Relaxed structures: Hg3Li

Films of Hg3Li with (0001) faces were cut to different thicknesses. Each has the bulk's composition, and bare surfaces. The in-plane lattice was held at the bulk's, and all atoms relaxed.

The (0001) surface of Hg3Li (P63/mmc), 4.8 Å film, relaxed in PBE (VASP):
8
Lattice="6.5893 0 0 -3.2946 5.7065 0 0 0 15.3971" pbc="T T F"
Hg 1.626 0.939 6.249
Hg 4.964 0.939 6.249
Hg 3.295 3.829 6.249
Li 0 3.804 6.836
Li 3.295 1.902 8.561
Hg 0 1.877 9.148
Hg -1.669 4.768 9.148
Hg 1.669 4.768 9.148

The (0001) surface of Hg3Li (P63/mmc), 7.2 Å film, relaxed in PBE (VASP):
12
Lattice="6.5893 0 0 -3.2946 5.7065 0 0 0 17.7943" pbc="T T F"
Hg 1.675 0.967 6.246
Hg 4.915 0.967 6.246
Hg 3.295 3.773 6.246
Li 0 3.804 6.619
Hg 0 1.912 8.897
Li 3.295 1.902 8.897
Hg -1.639 4.751 8.897
Hg 1.639 4.751 8.897
Li 0 3.804 11.176
Hg 1.675 0.967 11.548
Hg 4.915 0.967 11.548
Hg 3.295 3.773 11.548

The (0001) surface of Hg3Li (P63/mmc), 9.6 Å film, relaxed in PBE (VASP):
16
Lattice="6.5893 0 0 -3.2946 5.7065 0 0 0 20.1914" pbc="T T F"
Hg 1.663 0.96 6.197
Hg 4.926 0.96 6.197
Hg 3.295 3.786 6.197
Li 0 3.804 6.627
Hg 0 1.936 8.853
Li 3.295 1.902 8.854
Hg -1.618 4.739 8.853
Hg 1.618 4.739 8.853
Hg 1.677 0.968 11.338
Hg 4.913 0.968 11.338
Li 0 3.804 11.338
Hg 3.295 3.771 11.338
Li 3.295 1.902 13.564
Hg 0 1.921 13.994
Hg -1.631 4.746 13.994
Hg 1.631 4.746 13.994

The (0001) surface of Hg3Li (P63/mmc), 12.0 Å film, relaxed in PBE (VASP):
20
Lattice="6.5893 0 0 -3.2946 5.7065 0 0 0 22.5885" pbc="T T F"
Hg 1.656 0.956 6.242
Hg 4.933 0.956 6.242
Hg 3.295 3.794 6.242
Li 0 3.804 6.618
Hg 0 1.93 8.852
Li 3.295 1.902 8.887
Hg -1.623 4.742 8.852
Hg 1.623 4.742 8.852
Hg 1.711 0.988 11.294
Hg 4.878 0.988 11.294
Hg 3.295 3.731 11.294
Li 0 3.804 11.294
Hg 0 1.93 13.736
Li 3.295 1.902 13.701
Hg -1.623 4.742 13.736
Hg 1.623 4.742 13.736
Li 0 3.804 15.97
Hg 1.656 0.956 16.347
Hg 4.933 0.956 16.347
Hg 3.295 3.794 16.347
